Relaxed structures: VB3

One point defect at a time was put into VB3: B vacancy (4-fold site); V vacancy; B interstitial. The perfect cell has 32 atoms. Its lattice was held, and the atoms relaxed.

A neutral B vacancy (4-fold site) in VB3 (R-3m), 32-atom cell, relaxed in r2SCAN:
{"group": "R3m", "cell": {"a": 5.869, "c": 24.956}, "sites": [["B", "3a", 0, 0, 0.1667], ["B", "3a", 0, 0, 0.2851], ["B", "3a", 0, 0, 0.3535], ["B", "3a", 0, 0, 0.6525], ["B", "3a", 0, 0, 0.8303], ["B", "9b", 0.0003, 0.5002, 0.1656], ["B", "9b", 0.0042, 0.5021, 0.646], ["B", "9b", 0.0077, 0.5039, 0.2862], ["B", "9b", 0.1667, 0.3334, 0.0481], ["B", "9b", 0.1669, 0.3337, 0.1673], ["B", "9b", 0.17, 0.34, 0.6859], ["V", "3a", 0, 0, 0.4395], ["V", "3a", 0, 0, 0.5593], ["V", "9b", 0.1667, 0.3335, 0.8932], ["V", "9b", 0.1737, 0.3473, 0.7736]]}

A neutral B vacancy (4-fold site) in VB3 (R-3m), 32-atom cell, relaxed in PBEsol:
{"group": "R3m", "cell": {"a": 5.845, "c": 24.876}, "sites": [["B", "3a", 0, 0, 0.1464], ["B", "3a", 0, 0, 0.2152], ["B", "3a", 0, 0, 0.3335], ["B", "3a", 0, 0, 0.6692], ["B", "3a", 0, 0, 0.8478], ["B", "9b", 0.0003, 0.5002, 0.6662], ["B", "9b", 0.0058, 0.5029, 0.1474], ["B", "9b", 0.1668, 0.3335, 0.6676], ["B", "9b", 0.1668, 0.3336, 0.1183], ["B", "9b", 0.1687, 0.3374, 0.1873], ["B", "9b", 0.1706, 0.3413, 0.5474], ["V", "3a", 0, 0, 0.0602], ["V", "3a", 0, 0, 0.9409], ["V", "9b", 0.0002, 0.5001, 0.9403], ["V", "9b", 0.0115, 0.5058, 0.0596]]}

A neutral V vacancy in VB3 (R-3m), 32-atom cell, relaxed in r2SCAN:
{"group": "R3m", "cell": {"a": 5.869, "c": 24.956}, "sites": [["B", "3a", 0, 0, 0.1649], ["B", "3a", 0, 0, 0.2834], ["B", "3a", 0, 0, 0.3528], ["B", "3a", 0, 0, 0.6483], ["B", "3a", 0, 0, 0.7163], ["B", "3a", 0, 0, 0.8332], ["B", "9b", 0.0024, 0.5012, 0.1671], ["B", "9b", 0.0026, 0.5013, 0.3533], ["B", "9b", 0.1671, 0.3342, 0.9788], ["B", "9b", 0.1672, 0.3344, 0.1682], ["B", "9b", 0.1673, 0.3346, 0.6188], ["B", "9b", 0.1681, 0.3362, 0.048], ["V", "3a", 0, 0, 0.4402], ["V", "9b", 0.0025, 0.5012, 0.5594], ["V", "9b", 0.1667, 0.3333, 0.7734]]}

A neutral V vacancy in VB3 (R-3m), 32-atom cell, relaxed in PBEsol:
{"group": "R3m", "cell": {"a": 5.845, "c": 24.876}, "sites": [["B", "3a", 0, 0, 0.1472], ["B", "3a", 0, 0, 0.2168], ["B", "3a", 0, 0, 0.3345], ["B", "3a", 0, 0, 0.6668], ["B", "3a", 0, 0, 0.7834], ["B", "3a", 0, 0, 0.8513], ["B", "9b", 0.0008, 0.5004, 0.8546], ["B", "9b", 0.0011, 0.5006, 0.6653], ["B", "9b", 0.0023, 0.5012, 0.7852], ["B", "9b", 0.1671, 0.3342, 0.5485], ["B", "9b", 0.1679, 0.3357, 0.6661], ["B", "9b", 0.1681, 0.3362, 0.4801], ["V", "3a", 0, 0, 0.0595], ["V", "9b", 0.0006, 0.5003, 0.0597], ["V", "9b", 0.1679, 0.3358, 0.2741]]}

A neutral B interstitial in VB3 (R-3m), 32-atom cell, relaxed in r2SCAN:
{"group": "R3m", "cell": {"a": 5.869, "c": 24.956}, "sites": [["B", "3a", 0, 0, 0.1452], ["B", "3a", 0, 0, 0.2152], ["B", "3a", 0, 0, 0.3355], ["B", "3a", 0, 0, 0.5594], ["B", "3a", 0, 0, 0.6696], ["B", "3a", 0, 0, 0.7849], ["B", "3a", 0, 0, 0.8534], ["B", "9b", 0.0001, 0.5001, 0.3347], ["B", "9b", 0.0003, 0.5001, 0.668], ["B", "9b", 0.0039, 0.502, 0.8537], ["B", "9b", 0.1673, 0.3346, 0.1186], ["B", "9b", 0.169, 0.3381, 0.4783], ["B", "9b", 0.1704, 0.3408, 0.5488], ["V", "3a", 0, 0, 0.0606], ["V", "3a", 0, 0, 0.9413], ["V", "9b", 0.0009, 0.5005, 0.0603], ["V", "9b", 0.0012, 0.5006, 0.9418]]}

A neutral B interstitial in VB3 (R-3m), 32-atom cell, relaxed in PBEsol:
{"group": "R3m", "cell": {"a": 5.845, "c": 24.876}, "sites": [["B", "3a", 0, 0, 0.1466], ["B", "3a", 0, 0, 0.2155], ["B", "3a", 0, 0, 0.3306], ["B", "3a", 0, 0, 0.441], ["B", "3a", 0, 0, 0.6646], ["B", "3a", 0, 0, 0.7844], ["B", "3a", 0, 0, 0.8547], ["B", "9b", 0.0012, 0.5006, 0.215], ["B", "9b", 0.0049, 0.5025, 0.855], ["B", "9b", 0.0085, 0.5043, 0.7842], ["B", "9b", 0.1667, 0.3334, 0.9987], ["B", "9b", 0.1668, 0.3336, 0.6653], ["B", "9b", 0.1686, 0.3373, 0.4796], ["V", "3a", 0, 0, 0.0584], ["V", "3a", 0, 0, 0.9396], ["V", "9b", 0.167, 0.3341, 0.2732], ["V", "9b", 0.1676, 0.3352, 0.3914]]}
